Relaxed structures: LaPdGaN

One point defect at a time was put into LaPdGaN: Pd vacancy; Ga-on-Pd antisite; La vacancy. The perfect cell has 32 atoms. Its lattice was held, and the atoms relaxed.

LaPdGaN (P4/nmm), relaxed in r2SCAN+SOC:
{"group": "P4/nmm", "origin": 2, "cell": {"a": 3.93, "c": 9.101}, "sites": [["Ga", "2c", 0.25, 0.25, 0.832], ["La", "2c", 0.25, 0.25, 0.3588], ["N", "2c", 0.25, 0.25, 0.6179], ["Pd", "2a", 0.25, 0.75, 0]]}

A neutral Pd vacancy in LaPdGaN (P4/nmm), 32-atom cell, relaxed in r2SCAN:
{"group": "I-4m2", "cell": {"a": 7.86, "c": 18.207}, "sites": [["Ga", "8i", 0, 0.2418, 0.0834], ["Ga", "8i", 0, 0.2518, 0.5824], ["La", "8i", 0, 0.2496, 0.3215], ["La", "8i", 0, 0.2509, 0.8192], ["N", "8i", 0, 0.2462, 0.1909], ["N", "8i", 0, 0.2522, 0.6897], ["Pd", "2b", 0, 0, 0.5], ["Pd", "4f", 0, 0.5, 0.002], ["Pd", "8g", 0.2438, 0.2438, 0]]}

A neutral Pd vacancy in LaPdGaN (P4/nmm), 32-atom cell, relaxed in PBEsol:
{"group": "I-4m2", "cell": {"a": 7.773, "c": 18.155}, "sites": [["Ga", "8i", 0, 0.236, 0.0843], ["Ga", "8i", 0, 0.2534, 0.5827], ["La", "8i", 0, 0.2508, 0.8183], ["La", "8i", 0, 0.2509, 0.3217], ["N", "8i", 0, 0.2465, 0.1919], ["N", "8i", 0, 0.2527, 0.6898], ["Pd", "2b", 0, 0, 0.5], ["Pd", "4f", 0, 0.5, 0.0041], ["Pd", "8g", 0.2433, 0.2433, 0]]}

A neutral Pd vacancy in LaPdGaN (P4/nmm), 32-atom cell, relaxed in r2SCAN+SOC:
{"group": "I-4m2", "cell": {"a": 7.861, "c": 18.202}, "sites": [["Ga", "8i", 0, 0.2423, 0.5834], ["Ga", "8i", 0, 0.2516, 0.0825], ["La", "8i", 0, 0.2494, 0.8215], ["La", "8i", 0, 0.2509, 0.3192], ["N", "8i", 0, 0.246, 0.691], ["N", "8i", 0, 0.2521, 0.1898], ["Pd", "2a", 0, 0, 0], ["Pd", "4f", 0, 0.5, 0.5019], ["Pd", "8g", 0.2438, 0.2438, 0.5]]}

A neutral Ga-on-Pd antisite in LaPdGaN (P4/nmm), 32-atom cell, relaxed in r2SCAN:
{"group": "I-4m2", "cell": {"a": 7.86, "c": 18.207}, "sites": [["Ga", "2a", 0, 0, 0], ["Ga", "8i", 0, 0.2502, 0.5836], ["Ga", "8i", 0, 0.2588, 0.0872], ["La", "8i", 0, 0.2466, 0.3205], ["La", "8i", 0, 0.2502, 0.8205], ["N", "8i", 0, 0.2457, 0.1921], ["N", "8i", 0, 0.2505, 0.6906], ["Pd", "2b", 0, 0, 0.5], ["Pd", "4f", 0, 0.5, 0], ["Pd", "8g", 0.243, 0.243, 0]]}

A neutral Ga-on-Pd antisite in LaPdGaN (P4/nmm), 32-atom cell, relaxed in PBEsol:
{"group": "I-4m2", "cell": {"a": 7.773, "c": 18.155}, "sites": [["Ga", "2a", 0, 0, 0], ["Ga", "8i", 0, 0.2502, 0.5843], ["Ga", "8i", 0, 0.2597, 0.0882], ["La", "8i", 0, 0.2466, 0.3203], ["La", "8i", 0, 0.2503, 0.8202], ["N", "8i", 0, 0.2459, 0.1928], ["N", "8i", 0, 0.2506, 0.6912], ["Pd", "2b", 0, 0, 0.5], ["Pd", "4f", 0, 0.5, 0.5001], ["Pd", "8g", 0.2424, 0.2424, 0]]}

A neutral Ga-on-Pd antisite in LaPdGaN (P4/nmm), 32-atom cell, relaxed in r2SCAN+SOC:
{"group": "I-4m2", "cell": {"a": 7.861, "c": 18.202}, "sites": [["Ga", "2a", 0, 0, 0], ["Ga", "8i", 0, 0.2503, 0.5836], ["Ga", "8i", 0, 0.2586, 0.0872], ["La", "8i", 0, 0.2466, 0.3206], ["La", "8i", 0, 0.2502, 0.8205], ["N", "8i", 0, 0.2457, 0.1922], ["N", "8i", 0, 0.2505, 0.6906], ["Pd", "2b", 0, 0, 0.5], ["Pd", "4f", 0, 0.5, 0.0001], ["Pd", "8g", 0.243, 0.243, 0]]}

A neutral La vacancy in LaPdGaN (P4/nmm), 32-atom cell, relaxed in r2SCAN:
{"group": "I4mm", "cell": {"a": 7.86, "c": 18.207}, "sites": [["Ga", "2a", 0, 0, 0.4299], ["Ga", "2a", 0, 0, 0.9108], ["Ga", "4b", 0, 0.5, 0.4143], ["Ga", "8c", 0.2285, 0.2285, 0.087], ["La", "2a", 0, 0, 0.674], ["La", "4b", 0, 0.5, 0.1778], ["La", "8c", 0.2457, 0.2457, 0.3152], ["N", "2a", 0, 0, 0.3273], ["N", "2a", 0, 0, 0.8059], ["N", "4b", 0, 0.5, 0.3072], ["N", "8c", 0.2328, 0.2328, 0.6886], ["Pd", "8d", 0, 0.2516, 0.995], ["Pd", "8d", 0, 0.2547, 0.5076]]}

A neutral La vacancy in LaPdGaN (P4/nmm), 32-atom cell, relaxed in PBEsol:
{"group": "I4mm", "cell": {"a": 7.773, "c": 18.155}, "sites": [["Ga", "2a", 0, 0, 0.4285], ["Ga", "2a", 0, 0, 0.9098], ["Ga", "4b", 0, 0.5, 0.4137], ["Ga", "8c", 0.2287, 0.2287, 0.0876], ["La", "2a", 0, 0, 0.6736], ["La", "4b", 0, 0.5, 0.178], ["La", "8c", 0.2458, 0.2458, 0.3155], ["N", "2a", 0, 0, 0.3258], ["N", "2a", 0, 0, 0.805], ["N", "4b", 0, 0.5, 0.3067], ["N", "8c", 0.2331, 0.2331, 0.6894], ["Pd", "8d", 0, 0.2511, 0.9948], ["Pd", "8d", 0, 0.2547, 0.5079]]}

A neutral La vacancy in LaPdGaN (P4/nmm), 32-atom cell, relaxed in r2SCAN+SOC:
{"group": "I4mm", "cell": {"a": 7.861, "c": 18.202}, "sites": [["Ga", "2a", 0, 0, 0.4297], ["Ga", "2a", 0, 0, 0.9108], ["Ga", "4b", 0, 0.5, 0.4144], ["Ga", "8c", 0.2288, 0.2288, 0.087], ["La", "2a", 0, 0, 0.6741], ["La", "4b", 0, 0.5, 0.1778], ["La", "8c", 0.2457, 0.2457, 0.3152], ["N", "2a", 0, 0, 0.3271], ["N", "2a", 0, 0, 0.806], ["N", "4b", 0, 0.5, 0.3072], ["N", "8c", 0.2327, 0.2327, 0.6887], ["Pd", "8d", 0, 0.2516, 0.9951], ["Pd", "8d", 0, 0.2547, 0.5075]]}
